Relaxed structures: Sc3Ti2N3O4

In Sc3Ti2N3O4, every Ti atom was replaced by Zr or Hf. Each began in the structure of Sc3Ti2N3O4, and the atoms and the lattice relaxed within its symmetry.

Sc3Hf2N3O4 (Immm), held on the lattice of Sc3Ti2N3O4, relaxed in PBEsol (VASP):
{"group": "Immm", "cell": {"a": 3.585, "b": 3.922, "c": 18.929}, "sites": [["Hf", "4i", 0, 0, 0.1047], ["N", "2a", 0, 0, 0], ["N", "4j", 0, 0.5, 0.0978], ["O", "4i", 0, 0, 0.2187], ["O", "4j", 0, 0.5, 0.3598], ["Sc", "2c", 0, 0, 0.5], ["Sc", "4i", 0, 0, 0.3154]]}
